Crystal record: Ti3V2 (R-3m)

This crystal was built from Ti3Mo2 (R-3m; itself a constructed crystal) by replacing Mo by V.

How was it computed?
We optimised the atoms and lattice with plane-wave r2SCAN in VASP, keeping the symmetry. For comparison we relaxed it with PBEsol (VASP), the machine-learned potential MACE-MPA-0 and SOGGA11 (VASP).

Computing times, on virtual CPUs of a shared AMD EPYC server
Method | k-points | One run
r2SCAN (VASP) | 10×10×10 | not given
r2SCAN (GPAW) | 10×10×10 | 7.5 min on 8 CPUs
PBEsol (VASP) | 10×10×10 | not given
SOGGA11 (VASP) | 10×10×10 | not given
r2SCAN+rVV10 (VASP) | 10×10×10 | not given
MACE-MPA-0 | n/a | under 1 s on 1 CPU
One run is the wall time to compute the 5-atom cell from scratch, at fixed geometry with those k-points, plus any analysis of its bands, orbitals and charges, which differs between methods.

SOGGA11 is a GGA of the Minnesota family, which keeps the gradient expansion to second order and was otherwise fitted to molecules. The density of states is a broadened average over interpolated bands, and can be 20% or more from the value at the Fermi level itself.

Where are the atoms?
data_Ti3V2
_symmetry_space_group_name_H-M 'R-3m'
_symmetry_Int_Tables_number 166
_cell_length_a 4.529
_cell_length_b 4.529
_cell_length_c 13.178
_cell_angle_alpha 90
_cell_angle_beta 90
_cell_angle_gamma 120
loop_
_atom_site_label
_atom_site_fract_x
_atom_site_fract_y
_atom_site_fract_z
Ti1 0 0 0
Ti2 0 0 0.2107
V1 0 0 0.4143

What is known of its stability?
At 0 K, MACE-MPA-0 finds no imaginary vibration in a supercell of 40 atoms. In r2SCAN it is unstable against its elements.

What does the calculation predict?
Method | Formation energy (eV/atom) | Volume per atom (Å³) | Bulk modulus (GPa) | Density of states at E_F (states/eV per atom)
r2SCAN | 0.085 | 15.61 | n/a | 1.52
PBEsol | 0.067 | 15.05 | n/a | 1.58
MACE-MPA-0 | 0.048 | 15.32 | 104 | n/a
SOGGA11 | 0.078 | 16.57 | n/a | 1.86

It has no band gap in r2SCAN, and the states at the Fermi level are mainly Ti d and V d.

What has been measured?
A sample of this composition has been made, with a cell that fits Im-3m (Matin et al., 2012).